Relaxed structures: TiAu6Sn

Biaxial strain was applied to TiAu6Sn in the (001) plane. Positive strain is tensile. Indices refer to the conventional cell of the ordered crystal (C2/m). On the tetragonal axes of the simpler crystal in which Ti and Sn aren't told apart, (001) is of the type {101}. The atoms and the rest of the lattice relaxed, so that the only stress is the imposed one.

TiAu6Sn (C2/m), relaxed in PBEsol (VASP):
{"group": "C2/m", "cell": {"a": 9.064, "b": 4.128, "c": 8.342, "beta": 116.36}, "sites": [["Au", "4i", 0.0037, 0.5, 0.2424], ["Au", "4i", 0.2443, 0, 0.3599], ["Au", "4i", 0.2445, 0.5, 0.1131], ["Sn", "2c", 0, 0, 0.5], ["Ti", "2a", 0, 0, 0]]}

TiAu6Sn (C2/m), +0.75% biaxial strain in the (001) plane, relaxed in r2SCAN (VASP):
{"group": "C2/m", "cell": {"a": 9.176, "b": 4.212, "c": 8.331, "beta": 116.3}, "sites": [["Au", "4i", 0.0045, 0.5, 0.2427], ["Au", "4i", 0.2441, 0, 0.3592], ["Au", "4i", 0.2448, 0.5, 0.1132], ["Sn", "2c", 0, 0, 0.5], ["Ti", "2a", 0, 0, 0]]}

TiAu6Sn (C2/m), +0.75% biaxial strain in the (001) plane, relaxed in PBEsol (VASP):
{"group": "C2/m", "cell": {"a": 9.13, "b": 4.16, "c": 8.256, "beta": 116.52}, "sites": [["Au", "4i", 0.0046, 0.5, 0.2436], ["Au", "4i", 0.2446, 0.5, 0.1134], ["Au", "4i", 0.2446, 0, 0.3604], ["Sn", "2c", 0, 0, 0.5], ["Ti", "2a", 0, 0, 0]]}

TiAu6Sn (C2/m), +1.5% biaxial strain in the (001) plane, relaxed in r2SCAN (VASP):
{"group": "C2/m", "cell": {"a": 9.245, "b": 4.244, "c": 8.231, "beta": 116.34}, "sites": [["Au", "4i", 0.0053, 0.5, 0.2436], ["Au", "4i", 0.2442, 0, 0.3597], ["Au", "4i", 0.2451, 0.5, 0.1137], ["Sn", "2c", 0, 0, 0.5], ["Ti", "2a", 0, 0, 0]]}

TiAu6Sn (C2/m), +1.5% biaxial strain in the (001) plane, relaxed in PBEsol (VASP):
{"group": "C2/m", "cell": {"a": 9.198, "b": 4.191, "c": 8.168, "beta": 116.57}, "sites": [["Au", "4i", 0.0053, 0.5, 0.2445], ["Au", "4i", 0.2447, 0.5, 0.1136], ["Au", "4i", 0.2448, 0, 0.3607], ["Sn", "2c", 0, 0, 0.5], ["Ti", "2a", 0, 0, 0]]}

TiAu6Sn (C2/m), +2.25% biaxial strain in the (001) plane, relaxed in r2SCAN (VASP):
{"group": "C2/m", "cell": {"a": 9.314, "b": 4.275, "c": 8.131, "beta": 116.32}, "sites": [["Au", "4i", 0.0058, 0.5, 0.2443], ["Au", "4i", 0.2443, 0, 0.3602], ["Au", "4i", 0.2455, 0.5, 0.1142], ["Sn", "2c", 0, 0, 0.5], ["Ti", "2a", 0, 0, 0]]}

TiAu6Sn (C2/m), +2.25% biaxial strain in the (001) plane, relaxed in PBEsol (VASP):
{"group": "C2/m", "cell": {"a": 9.266, "b": 4.222, "c": 8.077, "beta": 116.56}, "sites": [["Au", "4i", 0.0059, 0.5, 0.2453], ["Au", "4i", 0.2447, 0.5, 0.1139], ["Au", "4i", 0.2449, 0, 0.3611], ["Sn", "2c", 0, 0, 0.5], ["Ti", "2a", 0, 0, 0]]}

TiAu6Sn (C2/m), +2.25% biaxial strain in the (001) plane, other dimensions held, relaxed in r2SCAN (VASP):
{"group": "C2/m", "cell": {"a": 9.313, "b": 4.275, "c": 8.471, "beta": 116.69}, "sites": [["Au", "4i", 0.0065, 0.5, 0.2404], ["Au", "4i", 0.2436, 0, 0.3553], ["Au", "4i", 0.2448, 0.5, 0.1116], ["Sn", "2c", 0, 0, 0.5], ["Ti", "2a", 0, 0, 0]]}

TiAu6Sn (C2/m), +2.25% biaxial strain in the (001) plane, other dimensions held, relaxed in PBEsol (VASP):
{"group": "C2/m", "cell": {"a": 9.266, "b": 4.222, "c": 8.38, "beta": 116.87}, "sites": [["Au", "4i", 0.0062, 0.5, 0.2422], ["Au", "4i", 0.2442, 0.5, 0.112], ["Au", "4i", 0.2442, 0, 0.3574], ["Sn", "2c", 0, 0, 0.5], ["Ti", "2a", 0, 0, 0]]}
